Crystal record: Tl3InP2Bi2 (C2)

Tl3InP2Bi2 was built from In2PBi (I-42d) by replacing 75% of the In by Tl in an ordered pattern.

How was it computed?
r2SCAN: meta-GGA DFT (our DFT code), gave the structure
PBEsol: plane-wave DFT (our DFT code), relaxed for itself
MACE-MPA-0: machine-learned potential, relaxed for itself

Computing times, on virtual CPUs of a shared AMD EPYC server
Method | k-points | One run
r2SCAN (our DFT code) | 8×8×8 | 2.6 min on 2 CPUs
PBEsol (our DFT code) | 8×8×8 | 3.8 min on 1 CPU
r2SCAN+D3(BJ) (our DFT code) | 8×8×8 | 1.7 min on 2 CPUs
TASK (VASP) | 8×8×8 | not given
HSE06 (our DFT code) | 8×8×8 | 1.7 min on 16 CPUs
MACE-MPA-0 | n/a | under 1 s on 1 CPU
One run is the wall time to compute the 8-atom cell from scratch, at fixed geometry with those k-points, plus any analysis of its bands, orbitals and charges, which differs between methods.

The formation energy's elemental references include orthorhombic P. The density of states is a broadened average over interpolated bands, and can be 20% or more from the value at the Fermi level itself.

Where are the atoms?
data_Tl3InP2Bi2
_symmetry_space_group_name_H-M 'C2'
_symmetry_Int_Tables_number 5
_cell_length_a 14.233
_cell_length_b 6.472
_cell_length_c 6.453
_cell_angle_alpha 90
_cell_angle_beta 116.83
_cell_angle_gamma 90
loop_
_atom_site_label
_atom_site_fract_x
_atom_site_fract_y
_atom_site_fract_z
P1 0.1234 0.3778 0.3767
Tl1 0.2523 0.1299 0.712
In1 0 0.5762 0.5
Tl2 0 0.1642 0
Bi1 0.3773 0.372 0.1358

What does the calculation predict?
Property | r2SCAN | PBEsol | MACE-MPA-0
Formation energy (eV/atom) | 0.094 | 0.174 | 0.136
Volume per atom (Å³) | 33.15 | 32.52 | 33.73
Bulk modulus (GPa) | n/a | n/a | 37
Density of states within 0.4 eV of E_F (states/eV per atom) | 0.12 | 0.16 | n/a

It has no band gap in r2SCAN, and the states at the Fermi level are mainly Bi p and P p.

What is known of its stability?
At 0 K, r2SCAN finds no imaginary vibration at the zone centre. In r2SCAN it is unstable against its elements.